Relaxed structures: Mg2Al4Si5O18

One point defect at a time was put into Mg2Al4Si5O18: Al-on-Mg antisite; Mg-on-Al antisite (site 1 of 2); Al vacancy (site 2 of 2). The perfect cell has 58 atoms. Its lattice was held, and the atoms relaxed.

Mg2Al4Si5O18 (Cccm), relaxed in r2SCAN:
{"group": "Cccm", "cell": {"a": 9.722, "b": 17.089, "c": 9.37}, "sites": [["Al", "8k", 0.25, 0.25, 0.25], ["Al", "8l", 0.1916, 0.4492, 0.5], ["Mg", "8h", 0, 0.3376, 0.25], ["O", "8l", 0.0797, 0.1647, 0], ["O", "8l", 0.1852, 0.1227, 0.5], ["O", "8l", 0.2498, 0.0435, 0], ["O", "16m", 0.0836, 0.4375, 0.3489], ["O", "16m", 0.1028, 0.2476, 0.3587], ["O", "16m", 0.189, 0.3263, 0.1416], ["Si", "4b", 0, 0.5, 0.25], ["Si", "8l", 0.0781, 0.1929, 0.5], ["Si", "8l", 0.238, 0.1355, 0]]}

Mg2Al4Si5O18 (Cccm), relaxed in PBEsol:
{"group": "Cccm", "cell": {"a": 9.754, "b": 17.141, "c": 9.393}, "sites": [["Al", "8k", 0.25, 0.25, 0.2499], ["Al", "8l", 0.1916, 0.4492, 0.5], ["Mg", "8h", 0, 0.3376, 0.25], ["O", "8l", 0.0798, 0.165, 0], ["O", "8l", 0.1855, 0.1228, 0.5], ["O", "8l", 0.249, 0.0433, 0], ["O", "16m", 0.0836, 0.4372, 0.3488], ["O", "16m", 0.1024, 0.2479, 0.3584], ["O", "16m", 0.1886, 0.3266, 0.1419], ["Si", "4b", 0, 0.5, 0.25], ["Si", "8l", 0.0783, 0.1931, 0.5], ["Si", "8l", 0.238, 0.1355, 0]]}

Mg2Al4Si5O18 (Cccm), relaxed in r2SCAN+D3(BJ):
{"group": "Cccm", "cell": {"a": 9.703, "b": 17.057, "c": 9.346}, "sites": [["Al", "8k", 0.25, 0.25, 0.2501], ["Al", "8l", 0.1918, 0.449, 0], ["Mg", "8h", 0, 0.3376, 0.25], ["O", "8l", 0.08, 0.165, 0.5], ["O", "8l", 0.185, 0.1228, 0], ["O", "8l", 0.2491, 0.0432, 0.5], ["O", "16m", 0.0837, 0.4373, 0.1511], ["O", "16m", 0.1026, 0.2479, 0.1414], ["O", "16m", 0.1887, 0.3265, 0.3583], ["Si", "4b", 0, 0.5, 0.25], ["Si", "8l", 0.0779, 0.1931, 0], ["Si", "8l", 0.2382, 0.1353, 0.5]]}

A neutral Al-on-Mg antisite in Mg2Al4Si5O18 (Cccm), 58-atom cell, relaxed in r2SCAN:
{"group": "C2", "cell": {"a": 9.722, "b": 17.089, "c": 9.37, "beta": 90.0}, "sites": [["Al", "2a", 0, 0.3369, 0], ["Al", "4c", 0.1918, 0.4471, 0.25], ["Al", "4c", 0.1935, 0.5519, 0.751], ["Al", "4c", 0.2487, 0.2511, 0.9999], ["Al", "4c", 0.2489, 0.7503, 0.5012], ["Mg", "2a", 0, 0.6616, 0], ["Mg", "2b", 0, 0.3377, 0.5], ["Mg", "2b", 0, 0.6625, 0.5], ["O", "4c", 0.0778, 0.4283, 0.0986], ["O", "4c", 0.0793, 0.1627, 0.753], ["O", "4c", 0.0831, 0.5588, 0.9019], ["O", "4c", 0.0833, 0.4373, 0.4007], ["O", "4c", 0.0854, 0.5626, 0.5987], ["O", "4c", 0.0867, 0.8318, 0.2376], ["O", "4c", 0.0949, 0.255, 0.1067], ["O", "4c", 0.1001, 0.7539, 0.6089], ["O", "4c", 0.1032, 0.2482, 0.3892], ["O", "4c", 0.1051, 0.7524, 0.8914], ["O", "4c", 0.1739, 0.3275, 0.8929], ["O", "4c", 0.1787, 0.8792, 0.7513], ["O", "4c", 0.1879, 0.3259, 0.6093], ["O", "4c", 0.1889, 0.1276, 0.2355], ["O", "4c", 0.1895, 0.6756, 0.1085], ["O", "4c", 0.1909, 0.6728, 0.3926], ["O", "4c", 0.2416, 0.5431, 0.2409], ["O", "4c", 0.248, 0.957, 0.2488], ["Si", "2a", 0, 0.4965, 0], ["Si", "2b", 0, 0.5003, 0.5], ["Si", "4c", 0.0741, 0.8075, 0.7518], ["Si", "4c", 0.0759, 0.1948, 0.2472], ["Si", "4c", 0.2393, 0.1349, 0.7511], ["Si", "4c", 0.2426, 0.865, 0.2487]]}

A neutral Al-on-Mg antisite in Mg2Al4Si5O18 (Cccm), 58-atom cell, relaxed in PBEsol:
{"group": "C2", "cell": {"a": 9.754, "b": 17.141, "c": 9.393, "beta": 90.0}, "sites": [["Al", "2a", 0, 0.337, 0], ["Al", "4c", 0.1917, 0.447, 0.25], ["Al", "4c", 0.1933, 0.5519, 0.751], ["Al", "4c", 0.2487, 0.2511, 0.9996], ["Al", "4c", 0.2488, 0.7504, 0.5012], ["Mg", "2a", 0, 0.6615, 0], ["Mg", "2b", 0, 0.3378, 0.5], ["Mg", "2b", 0, 0.6624, 0.5], ["O", "4c", 0.0779, 0.4282, 0.0986], ["O", "4c", 0.0792, 0.1626, 0.7528], ["O", "4c", 0.0831, 0.5592, 0.902], ["O", "4c", 0.0833, 0.437, 0.4008], ["O", "4c", 0.0856, 0.5629, 0.5985], ["O", "4c", 0.0869, 0.8314, 0.2369], ["O", "4c", 0.0947, 0.2552, 0.1064], ["O", "4c", 0.0995, 0.7538, 0.6085], ["O", "4c", 0.1029, 0.2484, 0.3897], ["O", "4c", 0.1047, 0.7521, 0.8919], ["O", "4c", 0.1735, 0.3278, 0.8931], ["O", "4c", 0.1781, 0.8794, 0.7513], ["O", "4c", 0.1878, 0.3263, 0.6087], ["O", "4c", 0.1889, 0.1276, 0.2353], ["O", "4c", 0.1891, 0.6752, 0.1082], ["O", "4c", 0.1906, 0.6726, 0.3932], ["O", "4c", 0.2428, 0.5428, 0.2412], ["O", "4c", 0.2463, 0.9574, 0.2488], ["Si", "2a", 0, 0.4965, 0], ["Si", "2b", 0, 0.5003, 0.5], ["Si", "4c", 0.0742, 0.8073, 0.752], ["Si", "4c", 0.0761, 0.195, 0.2472], ["Si", "4c", 0.2394, 0.1348, 0.751], ["Si", "4c", 0.2426, 0.8651, 0.2487]]}

A neutral Al-on-Mg antisite in Mg2Al4Si5O18 (Cccm), 58-atom cell, relaxed in r2SCAN+D3(BJ):
{"group": "C2", "cell": {"a": 9.703, "b": 17.057, "c": 9.346, "beta": 90.0}, "sites": [["Al", "2b", 0, 0.337, 0.5], ["Al", "4c", 0.192, 0.4469, 0.75], ["Al", "4c", 0.1938, 0.5521, 0.251], ["Al", "4c", 0.2487, 0.2511, 0.4998], ["Al", "4c", 0.2489, 0.7503, 0.0012], ["Mg", "2a", 0, 0.3378, 0], ["Mg", "2a", 0, 0.6624, 0], ["Mg", "2b", 0, 0.6615, 0.5], ["O", "4c", 0.0778, 0.4282, 0.5987], ["O", "4c", 0.0795, 0.1628, 0.253], ["O", "4c", 0.0831, 0.5589, 0.4018], ["O", "4c", 0.0833, 0.4372, 0.9006], ["O", "4c", 0.0855, 0.5627, 0.0987], ["O", "4c", 0.0871, 0.8314, 0.7372], ["O", "4c", 0.0948, 0.2553, 0.6066], ["O", "4c", 0.0998, 0.7537, 0.1088], ["O", "4c", 0.103, 0.2484, 0.8893], ["O", "4c", 0.1049, 0.7521, 0.3915], ["O", "4c", 0.1736, 0.3277, 0.3929], ["O", "4c", 0.1783, 0.8791, 0.2514], ["O", "4c", 0.1877, 0.3261, 0.1091], ["O", "4c", 0.1889, 0.1279, 0.7351], ["O", "4c", 0.1891, 0.6754, 0.6085], ["O", "4c", 0.1906, 0.6727, 0.8928], ["O", "4c", 0.2421, 0.5429, 0.7407], ["O", "4c", 0.2471, 0.9573, 0.7488], ["Si", "2a", 0, 0.5003, 0], ["Si", "2b", 0, 0.4965, 0.5], ["Si", "4c", 0.0738, 0.8073, 0.2519], ["Si", "4c", 0.0757, 0.195, 0.7472], ["Si", "4c", 0.2395, 0.1347, 0.2511], ["Si", "4c", 0.2427, 0.8651, 0.7487]]}

A neutral Mg-on-Al antisite (site 1 of 2) in Mg2Al4Si5O18 (Cccm), 58-atom cell, relaxed in r2SCAN:
{"group": "P2", "cell": {"a": 9.722, "b": 9.37, "c": 9.83, "beta": 119.63}, "sites": [["Al", "1b", 0, 0.2499, 0.5], ["Al", "1b", 0, 0.7486, 0.5], ["Al", "1d", 0.5, 0.2502, 0.5], ["Al", "2e", 0.2538, 0.0017, 0.8971], ["Al", "2e", 0.3623, 0.5011, 0.1058], ["Mg", "1d", 0.5, 0.7498, 0.5], ["Mg", "2e", 0.3359, 0.7502, 0.6755], ["Mg", "2e", 0.3368, 0.2501, 0.675], ["O", "2e", 0.0592, 0.0012, 0.7533], ["O", "2e", 0.0805, 0.4887, 0.3184], ["O", "2e", 0.133, 0.642, 0.6561], ["O", "2e", 0.1387, 0.3585, 0.6522], ["O", "2e", 0.1445, 0.8585, 0.4969], ["O", "2e", 0.1459, 0.1406, 0.4967], ["O", "2e", 0.212, 0.4975, 0.9163], ["O", "2e", 0.2505, 0.9959, 0.3352], ["O", "2e", 0.2813, 0.0096, 0.0829], ["O", "2e", 0.3137, 0.5046, 0.2515], ["O", "2e", 0.3398, 0.6325, 0.5045], ["O", "2e", 0.3475, 0.3544, 0.4925], ["O", "2e", 0.351, 0.8491, 0.8791], ["O", "2e", 0.3538, 0.1513, 0.8756], ["O", "2e", 0.4807, 0.146, 0.3436], ["O", "2e", 0.4811, 0.3495, 0.1266], ["O", "2e", 0.4815, 0.6516, 0.1259], ["O", "2e", 0.4918, 0.8676, 0.3347], ["Si", "1c", 0.5, 0.2506, 0], ["Si", "1c", 0.5, 0.7513, 0], ["Si", "2e", 0.1045, 0.4978, 0.7326], ["Si", "2e", 0.1177, 0.999, 0.3877], ["Si", "2e", 0.2686, 0.4986, 0.3872], ["Si", "2e", 0.3731, 0.002, 0.2678]]}

A neutral Mg-on-Al antisite (site 1 of 2) in Mg2Al4Si5O18 (Cccm), 58-atom cell, relaxed in PBEsol:
{"group": "P2", "cell": {"a": 9.754, "b": 9.393, "c": 9.861, "beta": 119.64}, "sites": [["Al", "1b", 0, 0.25, 0.5], ["Al", "1b", 0, 0.7486, 0.5], ["Al", "1d", 0.5, 0.25, 0.5], ["Al", "2e", 0.2539, 0.0017, 0.8973], ["Al", "2e", 0.3622, 0.501, 0.1059], ["Mg", "1d", 0.5, 0.7501, 0.5], ["Mg", "2e", 0.3361, 0.7503, 0.6757], ["Mg", "2e", 0.337, 0.2501, 0.6752], ["O", "2e", 0.0594, 0.0012, 0.7531], ["O", "2e", 0.0806, 0.4882, 0.3186], ["O", "2e", 0.1336, 0.6424, 0.6564], ["O", "2e", 0.1393, 0.3582, 0.6526], ["O", "2e", 0.1452, 0.8583, 0.4975], ["O", "2e", 0.1465, 0.141, 0.4971], ["O", "2e", 0.2115, 0.4975, 0.9166], ["O", "2e", 0.251, 0.9958, 0.3359], ["O", "2e", 0.2799, 0.01, 0.0825], ["O", "2e", 0.3141, 0.5046, 0.2518], ["O", "2e", 0.3398, 0.633, 0.5049], ["O", "2e", 0.3475, 0.3542, 0.4932], ["O", "2e", 0.3507, 0.8489, 0.8785], ["O", "2e", 0.3535, 0.1513, 0.875], ["O", "2e", 0.481, 0.1463, 0.3432], ["O", "2e", 0.4813, 0.3494, 0.1271], ["O", "2e", 0.4818, 0.6516, 0.1265], ["O", "2e", 0.4918, 0.8672, 0.3342], ["Si", "1c", 0.5, 0.2506, 0], ["Si", "1c", 0.5, 0.7513, 0], ["Si", "2e", 0.1045, 0.4978, 0.7327], ["Si", "2e", 0.1177, 0.9991, 0.3879], ["Si", "2e", 0.2689, 0.4988, 0.3876], ["Si", "2e", 0.3731, 0.0019, 0.2676]]}

A neutral Mg-on-Al antisite (site 1 of 2) in Mg2Al4Si5O18 (Cccm), 58-atom cell, relaxed in r2SCAN+D3(BJ):
{"group": "P2", "cell": {"a": 9.703, "b": 9.346, "c": 9.812, "beta": 119.63}, "sites": [["Al", "1b", 0, 0.75, 0.5], ["Al", "1d", 0.5, 0.2515, 0.5], ["Al", "1d", 0.5, 0.7499, 0.5], ["Al", "2e", 0.2561, 0.4989, 0.8937], ["Al", "2e", 0.3563, 0.9983, 0.1031], ["Mg", "1b", 0, 0.2498, 0.5], ["Mg", "2e", 0.3383, 0.7499, 0.6752], ["Mg", "2e", 0.34, 0.2498, 0.6758], ["O", "2e", 0.062, 0.4951, 0.7479], ["O", "2e", 0.0848, 0.0045, 0.3363], ["O", "2e", 0.1376, 0.8539, 0.6568], ["O", "2e", 0.1454, 0.6457, 0.493], ["O", "2e", 0.158, 0.1325, 0.666], ["O", "2e", 0.1652, 0.3672, 0.5051], ["O", "2e", 0.1973, 0.9901, 0.9176], ["O", "2e", 0.238, 0.5115, 0.3186], ["O", "2e", 0.2947, 0.5026, 0.0831], ["O", "2e", 0.3055, 0.9988, 0.2469], ["O", "2e", 0.3508, 0.8593, 0.4971], ["O", "2e", 0.3527, 0.1415, 0.4976], ["O", "2e", 0.3544, 0.6505, 0.8731], ["O", "2e", 0.3556, 0.3485, 0.8738], ["O", "2e", 0.4716, 0.151, 0.1209], ["O", "2e", 0.4768, 0.3579, 0.3435], ["O", "2e", 0.4781, 0.8489, 0.1246], ["O", "2e", 0.4866, 0.6415, 0.3474], ["Si", "1c", 0.5, 0.2487, 0], ["Si", "1c", 0.5, 0.7495, 0], ["Si", "2e", 0.1056, 0.998, 0.7325], ["Si", "2e", 0.119, 0.5012, 0.3877], ["Si", "2e", 0.27, 0.001, 0.3883], ["Si", "2e", 0.3716, 0.5022, 0.2669]]}

A neutral Al vacancy (site 2 of 2) in Mg2Al4Si5O18 (Cccm), 58-atom cell, spin-polarized, relaxed in r2SCAN:
57
Lattice="0 0 -9.3702 -9.7217 0 0 -4.8609 8.5446 0" pbc="T T T"
O -7.871 5.579 -8.05
O -6.686 2.958 -8.042
O -10.703 4.225 -8.047
O -3.86 4.311 -8.043
O -4.051 1.059 -7.95
O -10.525 7.475 -7.947
Mg -9.706 5.786 -7.058
Si -4.869 0.003 -6.994
Mg -4.862 2.761 -6.969
Al -12.143 4.266 -7.045
Al -7.28 4.27 -7.043
O -5.64 1.087 -6.06
O -8.904 7.461 -6.095
O -3.021 2.98 -6.011
O -8.706 4.264 -6.006
O -5.866 4.327 -6.007
O -11.534 5.561 -6.008
O -2.409 0.746 -4.685
O -8.111 1.997 -4.685
Si -2.337 2.315 -4.685
O -10.522 2.848 -4.685
Si -9.016 3.371 -4.685
Si -5.635 5.259 -4.685
O -4.087 5.731 -4.685
Si -12.261 6.171 -4.685
O -6.647 6.474 -4.685
Al -7.861 7.685 -4.685
O -12.33 7.809 -4.685
O -3.021 2.98 -3.359
O -8.706 4.264 -3.364
O -5.866 4.327 -3.363
O -11.534 5.561 -3.362
O -5.64 1.087 -3.31
O -8.904 7.461 -3.275
Si -4.869 0.003 -2.376
Mg -4.862 2.761 -2.401
Al -12.143 4.266 -2.325
Al -7.28 4.27 -2.327
Mg -9.706 5.786 -2.313
O -4.051 1.059 -1.42
O -10.525 7.475 -1.423
O -6.686 2.958 -1.329
O -10.703 4.225 -1.323
O -3.86 4.311 -1.327
O -7.871 5.579 -1.32
O -7.289 0.733 0
Al -3.01 0.871 0
O -1.803 2.098 0
Si -7.393 2.301 0
O -8.933 2.81 0
Si -10.468 3.284 0
Si -4.09 5.244 0
O -5.62 5.739 0
Si -7.158 6.24 0
O -12.754 6.429 0
Al -11.568 7.673 0
O -7.277 7.81 0

A neutral Al vacancy (site 2 of 2) in Mg2Al4Si5O18 (Cccm), 58-atom cell, spin-polarized, relaxed in PBEsol:
57
Lattice="0 0 -9.3935 -9.7541 0 0 -4.8771 8.5706 0" pbc="T T T"
O -6.7 2.99 -8.063
O -10.74 4.227 -8.061
O -3.88 4.314 -8.063
O -7.904 5.601 -8.063
O -4.072 1.048 -7.96
O -10.558 7.447 -7.987
Al -2.437 4.281 -7.06
Mg -9.737 5.781 -7.072
Mg -4.889 2.767 -6.996
Al -7.285 4.301 -7.049
Si -9.79 8.54 -7.031
O -5.728 1.072 -6.165
O -8.95 7.468 -6.114
O -3.049 2.987 -6.028
O -8.724 4.266 -6.02
O -5.849 4.369 -6.022
O -11.576 5.585 -6.03
O -2.429 0.748 -4.697
O -8.186 1.953 -4.697
Si -2.357 2.323 -4.697
O -10.569 2.871 -4.697
Si -9.033 3.354 -4.697
Si -5.624 5.318 -4.697
O -4.084 5.863 -4.697
Si -12.257 6.257 -4.697
O -6.679 6.507 -4.697
Al -7.911 7.71 -4.697
O -12.113 7.9 -4.697
O -3.049 2.987 -3.366
O -8.724 4.266 -3.374
O -5.849 4.369 -3.371
O -11.576 5.585 -3.364
O -8.95 7.468 -3.28
O -5.728 1.072 -3.229
Mg -4.889 2.767 -2.397
Si -9.79 8.54 -2.363
Al -7.285 4.301 -2.345
Al -2.437 4.281 -2.334
Mg -9.737 5.781 -2.321
O -4.072 1.048 -1.433
O -10.558 7.447 -1.407
O -6.7 2.99 -1.331
O -10.74 4.227 -1.333
O -3.88 4.314 -1.33
O -7.904 5.601 -1.33
O -7.28 0.744 0
Al -3.029 0.869 0
O -1.821 2.099 0
Si -7.41 2.319 0
O -8.965 2.804 0
Si -10.507 3.285 0
Si -4.113 5.254 0
O -5.651 5.746 0
Si -7.191 6.256 0
O -12.822 6.457 0
Al -11.616 7.687 0
O -7.298 7.835 0

A neutral Al vacancy (site 2 of 2) in Mg2Al4Si5O18 (Cccm), 58-atom cell, spin-polarized, relaxed in r2SCAN+D3(BJ):
57
Lattice="0 0 -9.3458 -9.703 0 0 -4.8515 8.5287 0" pbc="T T T"
O -6.669 2.948 -8.019
O -10.681 4.221 -8.025
O -3.856 4.299 -8.02
O -7.858 5.571 -8.028
O -4.051 1.06 -7.927
O -10.509 7.46 -7.924
Si -4.864 0.003 -6.97
Al -12.12 4.26 -7.026
Al -7.263 4.262 -7.026
Mg -9.686 5.774 -7.038
Mg -4.853 2.754 -6.948
O -8.887 7.443 -6.079
O -5.632 1.084 -6.031
O -3.015 2.973 -5.996
O -8.687 4.254 -5.992
O -5.849 4.318 -5.992
O -11.508 5.556 -5.993
O -2.399 0.74 -4.673
O -8.09 1.987 -4.673
Si -2.331 2.308 -4.673
O -10.499 2.839 -4.673
Si -8.994 3.359 -4.673
Si -5.618 5.249 -4.673
O -4.074 5.728 -4.673
Si -12.232 6.17 -4.673
O -6.632 6.46 -4.673
Al -7.845 7.668 -4.673
O -12.302 7.807 -4.673
O -3.015 2.973 -3.35
O -8.687 4.254 -3.354
O -5.849 4.318 -3.353
O -11.508 5.556 -3.352
O -5.632 1.084 -3.314
O -8.887 7.443 -3.267
Si -4.864 0.003 -2.375
Mg -4.853 2.754 -2.398
Al -12.12 4.26 -2.32
Al -7.263 4.262 -2.319
Mg -9.686 5.774 -2.307
O -4.051 1.06 -1.419
O -10.509 7.46 -1.421
O -6.669 2.948 -1.326
O -10.681 4.221 -1.321
O -3.856 4.299 -1.326
O -7.858 5.571 -1.318
O -7.285 0.727 0
Al -3.011 0.874 0
O -1.803 2.098 0
Si -7.378 2.294 0
O -8.914 2.808 0
Si -10.448 3.28 0
Si -4.086 5.23 0
O -5.613 5.729 0
Si -7.147 6.233 0
O -12.73 6.412 0
Al -11.549 7.656 0
O -7.263 7.801 0
